Trigonal RbScGeCl6 from first principles

The starting structure is a calculated one from the Alexandria database (agm005092365).

How was it computed?
HSE06: hybrid DFT (our DFT code), gave the structure
G0W0@PBE: many-body GW (VASP), at the HSE06 geometry
r2SCAN: meta-GGA DFT (our DFT code), relaxed for itself

Computing times, on virtual CPUs of a shared AMD EPYC server
Method | k-points | One run
HSE06 (our DFT code) | 5×5×4 | 66 s on 4 CPUs
r2SCAN (our DFT code) | 5×5×4 | 48 s on 1 CPU
r2SCAN+rVV10 (our DFT code) | 5×5×4 | 33 s on 1 CPU
DSH (our DFT code) | 3×3×2 | 75 s on 1 CPU
G0W0@PBE (VASP) | 3×3×2 | not given
evGW0@r2SCAN (VASP) | 3×3×2 | not given
G0W0+BSE (VASP) | 4×4×4 | not given
One run is the wall time to compute the 9-atom cell from scratch, at fixed geometry with those k-points, plus any analysis of its bands, orbitals and charges, which differs between methods. One run of DSH (our DFT code) leaves out the run for its permittivity. The time of a method with +BSE in its name includes its semilocal bands and screening, but not the run whose gap it borrows.

The G0W0@PBE gap is rough, as its basis and k-mesh aren't fully converged.

What does the calculation predict?
Method | Band gap (eV) | Formation energy (eV/atom) | Volume per atom (Å³)
HSE06 | 4.45 | −1.807 | 32.14
G0W0@PBE | 5.81 | n/a | n/a
r2SCAN | 3.46 | −1.905 | 31.54

In HSE06 the gap is nearly direct. The self-consistent evGW0@r2SCAN in the program VASP gives a band gap of 6.32 eV. Excitons were added by the Bethe-Salpeter equation (G0W0+BSE, in VASP), on PBEsol bands moved rigidly to the gap of G0W0@PBE. In tests, such excitons' binding energies lay up to 35% above those of published calculations. The ions are held still. In a polar crystal their screening weakens the real binding, at times severalfold if it is well under 1 eV. The equation's k-mesh and limited bands can put its refractive index 5% off, or 10% near the absorption edge. Too narrow a borrowed gap puts the excitons too low by as much, and an index too high. In G0W0+BSE, the lowest direct exciton's binding energy is 1.30 eV, the lowest bright exciton's energy is 4.52 eV and the mean refractive index at 589 nm is 1.85. The binding energy counts from the smallest direct gap, and that exciton is bright.

What is known of its stability?
At 0 K, HSE06 finds no imaginary vibration at the zone centre, though GAM in the program VASP finds a vibration that is very soft or unstable.

Where are the atoms?
The crystal is trigonal (P312). Its primitive cell in extended XYZ format, in Å:
9
Lattice="3.3911 0 5.8736 -6.7823 0 0 0 -7.2611 0" pbc="T T T"
Cl -2.524 -2.186 0.113
Cl -2.227 -2.186 3.632
Cl -5.422 -2.186 2.129
Cl -4.555 -5.075 3.632
Cl -1.36 -5.075 2.129
Cl -4.259 -5.075 0.113
Sc -3.391 -3.631 1.958
Ge 0 -3.631 3.916
Rb 0 0 0

Rb has 6 Cl at 3.34 Å; Sc has 6 Cl at 2.50 Å; Ge has 6 Cl at 2.67 Å.